Ag4ZnCdAl2Te8 (C2)

This crystal was built from Ag2ZnAlTe4 (I-4) by replacing 50% of the Zn by Cd in an ordered pattern.

The geometry is from r2SCAN (our DFT code, 500 eV cutoff) under symmetry constraints. Values from PBEsol (our DFT code) and the machine-learned potential MACE-MPA-0 follow a separate relaxation.

Computing times, on virtual CPUs of a shared AMD EPYC server
Method | k-points | One run
r2SCAN (our DFT code) | 5×5×4 | 3.1 min on 2 CPUs
r2SCAN (VASP) | 5×5×4 | not given
PBEsol (our DFT code) | 5×5×4 | 1.9 min on 2 CPUs
rMS-RPBEl (VASP) | 5×5×4 | not given
r2SCAN+D4 (our DFT code) | 5×5×4 | 1.8 min on 2 CPUs
HSE06 (our DFT code) | 5×5×4 | 2.5 min on 16 CPUs
MACE-MPA-0 | n/a | under 1 s on 1 CPU
One run is the wall time to compute the 16-atom cell from scratch, at fixed geometry with those k-points, plus any analysis of its bands, orbitals and charges, which differs between methods.

The density of states is a broadened average over interpolated bands, and can be 20% or more from the value at the Fermi level itself.

Property | r2SCAN | PBEsol | MACE-MPA-0
Formation energy (eV/atom) | −0.332 | −0.207 | −0.323
Volume per atom (Å³) | 31.09 | 30.11 | 32.61
Bulk modulus (GPa) | n/a | n/a | 38
Density of states within 0.4 eV of E_F (states/eV per atom) | 0.51 | 0.49 | n/a

It has no band gap in r2SCAN, and the states at the Fermi level are mainly Te p. It has none in HSE06 either.

At 0 K, MACE-MPA-0 finds no imaginary vibration in a supercell of 64 atoms.

{"space_group": "C2 (No. 5)", "abc_angstrom": [8.978, 12.351, 8.972], "angles": [90, 90.05, 90], "sites": [["Al", "4c", 0.2485, 0.2502, 0.7453], ["Cd", "2a", 0, 0.5019, 0], ["Zn", "2b", 0, 0.998, 0.5], ["Ag", "2a", 0, 0.9965, 0], ["Ag", "2b", 0, 0.5042, 0.5], ["Ag", "4c", 0.2548, 0.2497, 0.2548], ["Te", "4c", 0.0063, 0.3697, 0.7446], ["Te", "4c", 0.0121, 0.8742, 0.2586], ["Te", "4c", 0.2555, 0.6335, 0.0095], ["Te", "4c", 0.241, 0.1225, 0.5096]]}